Relaxed structures: CO2

Hydrostatic pressure was applied to CO2. The atoms and the lattice relaxed at each pressure.

CO2 (R-3c), relaxed in LDA (VASP):
{"group": "R-3c", "cell": {"a": 9.326, "c": 11.53}, "sites": [["C", "6b", 0, 0, 0], ["C", "18e", 0, 0.2524, 0.75], ["O", "12c", 0, 0, 0.1013], ["O", "36f", 0.0143, 0.481, 0.3775]]}

CO2 (R-3c), relaxed in BLYP+D3 (SIESTA):
{"group": "R-3c", "cell": {"a": 9.616, "c": 12.016}, "sites": [["C", "6b", 0, 0, 0], ["C", "18e", 0, 0.2497, 0.75], ["O", "12c", 0, 0, 0.0994], ["O", "36f", 0.0186, 0.4829, 0.376]]}

CO2 (R-3c), at 1 GPa, relaxed in LDA (VASP):
{"group": "R-3c", "cell": {"a": 9.173, "c": 11.331}, "sites": [["C", "6b", 0, 0, 0], ["C", "18e", 0, 0.2518, 0.75], ["O", "12c", 0, 0, 0.103], ["O", "36f", 0.0139, 0.4827, 0.3767]]}

CO2 (R-3c), at 2 GPa, relaxed in LDA (VASP):
{"group": "R-3c", "cell": {"a": 9.062, "c": 11.174}, "sites": [["C", "6b", 0, 0, 0], ["C", "18e", 0, 0.2515, 0.75], ["O", "12c", 0, 0, 0.1044], ["O", "36f", 0.0134, 0.4838, 0.3762]]}

CO2 (R-3c), at 3 GPa, relaxed in HSE06+D3 (VASP):
{"group": "R-3c", "cell": {"a": 9.383, "c": 11.584}, "sites": [["C", "6b", 0, 0, 0], ["C", "18e", 0, 0.2508, 0.75], ["O", "12c", 0, 0, 0.1001], ["O", "36f", 0.0171, 0.4815, 0.3769]]}

CO2 (R-3c), at 3 GPa, relaxed in rVV10 (our DFT code):
{"group": "R-3c", "cell": {"a": 9.27, "c": 11.438}, "sites": [["C", "6b", 0, 0, 0], ["C", "18e", 0, 0.251, 0.75], ["O", "12c", 0, 0, 0.1023], ["O", "36f", 0.0156, 0.4828, 0.3761]]}

CO2 (R-3c), at 3 GPa, relaxed in r2SCAN+D3(BJ) (our DFT code):
{"group": "R-3c", "cell": {"a": 9.236, "c": 11.404}, "sites": [["C", "6b", 0, 0, 0], ["C", "18e", 0, 0.2513, 0.75], ["O", "12c", 0, 0, 0.1016], ["O", "36f", 0.0156, 0.482, 0.3766]]}

CO2 (R-3c), at 3 GPa, relaxed in LDA (VASP):
{"group": "R-3c", "cell": {"a": 8.969, "c": 11.051}, "sites": [["C", "6b", 0, 0, 0], ["C", "18e", 0, 0.2511, 0.75], ["O", "12c", 0, 0, 0.1055], ["O", "36f", 0.0131, 0.4849, 0.3758]]}

CO2 (R-3c), at 4 GPa, relaxed in HSE06+D3 (VASP):
{"group": "R-3c", "cell": {"a": 9.268, "c": 11.434}, "sites": [["C", "6b", 0, 0, 0], ["C", "18e", 0, 0.2507, 0.75], ["O", "12c", 0, 0, 0.1014], ["O", "36f", 0.0165, 0.4825, 0.3765]]}

CO2 (R-3c), at 4 GPa, relaxed in rVV10 (our DFT code):
{"group": "R-3c", "cell": {"a": 9.173, "c": 11.315}, "sites": [["C", "6b", 0, 0, 0], ["C", "18e", 0, 0.2507, 0.75], ["O", "12c", 0, 0, 0.1033], ["O", "36f", 0.0152, 0.4838, 0.3758]]}

CO2 (R-3c), at 4 GPa, relaxed in r2SCAN+D3(BJ) (our DFT code):
{"group": "R-3c", "cell": {"a": 9.136, "c": 11.275}, "sites": [["C", "6b", 0, 0, 0], ["C", "18e", 0, 0.2511, 0.75], ["O", "12c", 0, 0, 0.1027], ["O", "36f", 0.0152, 0.483, 0.3762]]}

CO2 (R-3c), at 4 GPa, relaxed in LDA (VASP):
{"group": "R-3c", "cell": {"a": 8.89, "c": 10.951}, "sites": [["C", "6b", 0, 0, 0], ["C", "18e", 0, 0.2509, 0.75], ["O", "12c", 0, 0, 0.1065], ["O", "36f", 0.0127, 0.4858, 0.3755]]}

CO2 (R-3c), at 4 GPa, relaxed in BLYP+D3 (SIESTA):
{"group": "R-3c", "cell": {"a": 9.199, "c": 11.453}, "sites": [["C", "6b", 0, 0, 0], ["C", "18e", 0, 0.2485, 0.75], ["O", "12c", 0, 0, 0.104], ["O", "36f", 0.017, 0.4869, 0.3742]]}
